Relaxed structures: La6MoO12

In La6MoO12, one O atom in 24 (next to 4 La) was replaced by P, S or As. All runs used one cell of 38 atoms, in which the atoms and the lattice relaxed.

La6MoO12 (R-3), relaxed in r2SCAN+D3(BJ)-ATM:
{"group": "R-3", "cell": {"a": 10.272, "c": 9.916}, "sites": [["La", "18f", 0.0483, 0.2566, 0.6487], ["Mo", "3a", 0, 0, 0], ["O", "18f", 0.0377, 0.2276, 0.4045], ["O", "18f", 0.0407, 0.1757, 0.8938]]}

P substituting for O (next to 4 La) in La6MoO12 (R-3), 1 in 24, spin-polarized, relaxed in HSE06:
38
Lattice="-0.531 -6.2466 -6.9039 5.2907 -2.5363 6.7905 -5.3301 -3.1736 6.5352" pbc="T T T"
P -0.883 -4.937 -3.322
O -2.754 -5.941 -0.922
O 0.316 -7.921 -0.84
O 1.215 -4.13 -0.807
La -2.039 -8.199 -0.407
La -1.167 -4.132 -0.382
La 2.188 -6.338 -0.284
Mo -5.584 -9.036 -0.206
O 3.232 -8.462 0.549
O -4.672 -7.818 0.72
O 0.558 -1.217 1.094
O -1.87 -8.012 1.942
O -0.836 -4.624 2.086
O 1.252 -6.248 2.366
O 2.765 -2.464 2.611
La -1.48 -10.161 2.656
La -2.921 -3.518 3.086
La 3.465 -4.634 3.189
La -3.515 -7.195 3.34
La 1.882 -8.564 3.548
Mo -0.053 -5.562 3.475
La 0.767 -1.523 3.618
O -3.323 -9.477 3.95
O -1.543 -1.849 4.045
O -1.852 -5.536 4.215
O 0.835 -4.279 4.293
O 0.179 -7.073 4.556
O -0.853 -10.491 5.182
O 3.505 -4.709 5.482
O -3.653 -3.417 5.585
La -2.765 -5.6 6.718
La 1.708 -3.864 6.783
La 0.563 -7.77 6.966
O -0.83 -4.185 7.13
O -1.749 -7.809 7.27
O 2.089 -6.093 7.5
O 1.404 -3.923 9.187
O 0.534 -7.656 9.367

P substituting for O (next to 4 La) in La6MoO12 (R-3), 1 in 24, spin-polarized, relaxed in PBEsol:
38
Lattice="-0.5004 -6.1893 -6.8354 5.2617 -2.538 6.7244 -5.2808 -3.1267 6.4741" pbc="T T T"
P -0.844 -4.893 -3.294
O -2.697 -5.871 -0.951
O 0.336 -7.851 -0.829
O 1.232 -4.102 -0.812
La -2 -8.105 -0.389
La -1.131 -4.09 -0.39
La 2.191 -6.294 -0.265
Mo -5.518 -8.931 -0.152
O 3.193 -8.43 0.562
O -4.537 -7.75 0.808
O 0.533 -1.253 1.097
O -1.741 -7.901 1.958
O -0.829 -4.589 2.036
O 1.317 -6.196 2.319
O 2.759 -2.444 2.587
La -1.413 -10.062 2.665
La -2.894 -3.498 3.034
La 3.428 -4.622 3.148
La -3.456 -7.119 3.301
Mo -0.035 -5.533 3.43
La 1.915 -8.497 3.463
La 0.762 -1.531 3.58
O -3.268 -9.389 3.902
O -1.539 -1.828 4.004
O -1.822 -5.47 4.209
O 0.869 -4.234 4.249
O 0.203 -7.058 4.498
O -0.809 -10.26 5.236
O 3.52 -4.658 5.43
O -3.659 -3.349 5.519
La -2.723 -5.535 6.654
La 1.697 -3.851 6.698
La 0.574 -7.771 6.87
O -0.82 -4.118 7.071
O -1.72 -7.706 7.199
O 2.076 -6.078 7.395
O 1.411 -3.941 9.084
O 0.55 -7.62 9.268

P substituting for O (next to 4 La) in La6MoO12 (R-3), 1 in 24, spin-polarized, relaxed in r2SCAN:
38
Lattice="-0.5018 -6.2451 -6.9048 5.3028 -2.5593 6.7894 -5.3334 -3.1567 6.5442" pbc="T T T"
P -0.866 -4.939 -3.316
O -2.729 -5.932 -0.929
O 0.343 -7.921 -0.836
O 1.238 -4.137 -0.817
La -2.012 -8.183 -0.39
La -1.141 -4.113 -0.379
La 2.207 -6.349 -0.276
Mo -5.562 -9.02 -0.181
O 3.25 -8.488 0.551
O -4.599 -7.833 0.776
O 0.537 -1.25 1.092
O -1.781 -7.983 1.973
O -0.827 -4.619 2.076
O 1.293 -6.248 2.356
O 2.774 -2.474 2.61
La -1.436 -10.159 2.685
La -2.925 -3.522 3.079
La 3.465 -4.656 3.185
La -3.495 -7.191 3.332
La 1.91 -8.578 3.531
Mo -0.04 -5.571 3.472
La 0.76 -1.548 3.61
O -3.299 -9.476 3.947
O -1.551 -1.854 4.053
O -1.838 -5.525 4.234
O 0.862 -4.276 4.294
O 0.196 -7.091 4.554
O -0.805 -10.401 5.246
O 3.546 -4.695 5.484
O -3.687 -3.401 5.575
La -2.751 -5.593 6.719
La 1.713 -3.878 6.773
La 0.575 -7.816 6.952
O -0.83 -4.173 7.138
O -1.737 -7.796 7.277
O 2.096 -6.115 7.479
O 1.413 -3.955 9.182
O 0.55 -7.677 9.366

P substituting for O (next to 4 La) in La6MoO12 (R-3), 1 in 24, spin-polarized, relaxed in r2SCAN+D3(BJ)-ATM:
38
Lattice="-0.489 -6.2237 -6.8826 5.2924 -2.5591 6.7662 -5.3178 -3.1379 6.5247" pbc="T T T"
P -0.853 -4.92 -3.306
O -2.71 -5.906 -0.932
O 0.352 -7.891 -0.832
O 1.243 -4.126 -0.816
La -1.995 -8.146 -0.384
La -1.127 -4.089 -0.379
La 2.208 -6.331 -0.27
Mo -5.541 -8.989 -0.173
O 3.245 -8.469 0.558
O -4.562 -7.815 0.789
O 0.522 -1.265 1.085
O -1.738 -7.936 1.978
O -0.82 -4.605 2.063
O 1.304 -6.232 2.341
O 2.77 -2.467 2.602
La -1.413 -10.119 2.686
La -2.916 -3.51 3.065
La 3.461 -4.645 3.174
La -3.473 -7.16 3.32
La 1.92 -8.551 3.509
Mo -0.035 -5.56 3.456
La 0.757 -1.548 3.596
O -3.278 -9.439 3.932
O -1.548 -1.847 4.042
O -1.825 -5.501 4.229
O 0.87 -4.266 4.278
O 0.2 -7.08 4.534
O -0.789 -10.344 5.249
O 3.557 -4.664 5.469
O -3.691 -3.386 5.552
La -2.737 -5.568 6.698
La 1.711 -3.867 6.748
La 0.581 -7.806 6.922
O -0.824 -4.151 7.117
O -1.724 -7.761 7.253
O 2.094 -6.101 7.445
O 1.413 -3.953 9.15
O 0.556 -7.657 9.334

S substituting for O (next to 4 La) in La6MoO12 (R-3), 1 in 24, relaxed in HSE06:
38
Lattice="-0.5381 -6.1993 -6.892 5.2772 -2.5338 6.8023 -5.3346 -3.1884 6.5526" pbc="T T T"
S -0.876 -4.861 -3.224
O -2.804 -5.944 -0.893
O 0.3 -7.869 -0.811
O 1.206 -4.094 -0.798
La -2.066 -8.171 -0.383
La -1.175 -4.154 -0.397
La 2.176 -6.301 -0.272
Mo -5.598 -9.001 -0.184
O 3.216 -8.412 0.613
O -4.661 -7.784 0.698
O 0.571 -1.195 1.121
O -1.906 -7.98 1.964
O -0.834 -4.66 2.084
O 1.308 -6.204 2.415
O 2.756 -2.469 2.639
La -1.492 -10.12 2.692
La -2.923 -3.514 3.092
La 3.443 -4.646 3.19
La -3.564 -7.169 3.349
Mo -0.064 -5.554 3.495
La 1.94 -8.502 3.554
La 0.77 -1.508 3.633
O -3.361 -9.439 3.966
O -1.53 -1.842 4.038
O -1.858 -5.535 4.23
O 0.794 -4.259 4.324
O 0.174 -7.085 4.545
O -0.928 -10.479 5.219
O 3.476 -4.716 5.49
O -3.675 -3.441 5.584
La -2.785 -5.602 6.749
La 1.706 -3.857 6.809
La 0.535 -7.74 6.979
O -0.833 -4.201 7.158
O -1.775 -7.797 7.291
O 2.076 -6.08 7.531
O 1.4 -3.906 9.228
O 0.508 -7.645 9.395

S substituting for O (next to 4 La) in La6MoO12 (R-3), 1 in 24, relaxed in PBEsol:
38
Lattice="-0.5093 -6.1415 -6.8291 5.2434 -2.5335 6.7417 -5.2974 -3.1513 6.5055" pbc="T T T"
S -0.849 -4.813 -3.199
O -2.761 -5.886 -0.896
O 0.313 -7.801 -0.803
O 1.215 -4.069 -0.806
La -2.039 -8.091 -0.365
La -1.151 -4.118 -0.391
La 2.17 -6.258 -0.257
Mo -5.536 -8.907 -0.143
O 3.189 -8.359 0.639
O -4.546 -7.716 0.765
O 0.551 -1.225 1.118
O -1.807 -7.882 1.981
O -0.835 -4.608 2.051
O 1.337 -6.166 2.368
O 2.745 -2.449 2.612
La -1.443 -10.031 2.701
La -2.903 -3.495 3.054
La 3.411 -4.625 3.163
La -3.523 -7.102 3.315
La 1.953 -8.441 3.502
Mo -0.055 -5.523 3.462
La 0.759 -1.519 3.598
O -3.324 -9.358 3.928
O -1.531 -1.825 4.01
O -1.84 -5.477 4.227
O 0.831 -4.218 4.288
O 0.19 -7.064 4.509
O -0.9 -10.297 5.239
O 3.49 -4.667 5.455
O -3.662 -3.392 5.53
La -2.757 -5.548 6.696
La 1.69 -3.841 6.741
La 0.532 -7.726 6.906
O -0.826 -4.153 7.106
O -1.765 -7.716 7.244
O 2.057 -6.059 7.44
O 1.397 -3.918 9.136
O 0.506 -7.595 9.316

S substituting for O (next to 4 La) in La6MoO12 (R-3), 1 in 24, relaxed in r2SCAN:
38
Lattice="-0.5135 -6.1971 -6.8899 5.2893 -2.5553 6.8006 -5.3446 -3.1788 6.5628" pbc="T T T"
S -0.862 -4.857 -3.224
O -2.791 -5.942 -0.892
O 0.32 -7.87 -0.807
O 1.224 -4.1 -0.806
La -2.049 -8.163 -0.367
La -1.158 -4.142 -0.389
La 2.188 -6.311 -0.26
Mo -5.586 -8.993 -0.156
O 3.233 -8.431 0.632
O -4.606 -7.798 0.75
O 0.551 -1.229 1.116
O -1.836 -7.956 1.992
O -0.833 -4.655 2.078
O 1.331 -6.213 2.398
O 2.766 -2.476 2.637
La -1.459 -10.121 2.721
La -2.932 -3.519 3.09
La 3.45 -4.66 3.192
La -3.552 -7.169 3.342
La 1.966 -8.518 3.542
Mo -0.056 -5.566 3.493
La 0.765 -1.533 3.627
O -3.349 -9.44 3.967
O -1.538 -1.847 4.044
O -1.849 -5.529 4.252
O 0.822 -4.262 4.324
O 0.186 -7.109 4.544
O -0.897 -10.423 5.268
O 3.517 -4.704 5.499
O -3.699 -3.431 5.582
La -2.778 -5.601 6.751
La 1.708 -3.871 6.803
La 0.54 -7.78 6.97
O -0.832 -4.199 7.165
O -1.771 -7.794 7.303
O 2.08 -6.101 7.513
O 1.404 -3.936 9.225
O 0.516 -7.657 9.399

S substituting for O (next to 4 La) in La6MoO12 (R-3), 1 in 24, relaxed in r2SCAN+D3(BJ)-ATM:
38
Lattice="-0.5021 -6.1753 -6.8676 5.2792 -2.5547 6.7781 -5.3313 -3.1623 6.5446" pbc="T T T"
S -0.851 -4.836 -3.215
O -2.775 -5.918 -0.891
O 0.327 -7.84 -0.803
O 1.227 -4.089 -0.805
La -2.035 -8.13 -0.362
La -1.145 -4.12 -0.385
La 2.186 -6.293 -0.254
Mo -5.568 -8.964 -0.149
O 3.229 -8.409 0.643
O -4.577 -7.78 0.761
O 0.535 -1.244 1.108
O -1.8 -7.911 1.996
O -0.828 -4.638 2.069
O 1.337 -6.199 2.382
O 2.762 -2.468 2.628
La -1.439 -10.083 2.722
La -2.924 -3.507 3.079
La 3.446 -4.647 3.184
La -3.534 -7.139 3.331
La 1.974 -8.492 3.524
Mo -0.052 -5.555 3.479
La 0.762 -1.534 3.612
O -3.332 -9.403 3.953
O -1.535 -1.841 4.033
O -1.838 -5.506 4.247
O 0.832 -4.254 4.309
O 0.187 -7.098 4.525
O -0.886 -10.378 5.265
O 3.529 -4.675 5.487
O -3.698 -3.419 5.563
La -2.766 -5.578 6.731
La 1.707 -3.859 6.78
La 0.543 -7.765 6.943
O -0.825 -4.182 7.144
O -1.762 -7.764 7.282
O 2.078 -6.086 7.482
O 1.404 -3.933 9.195
O 0.519 -7.633 9.371
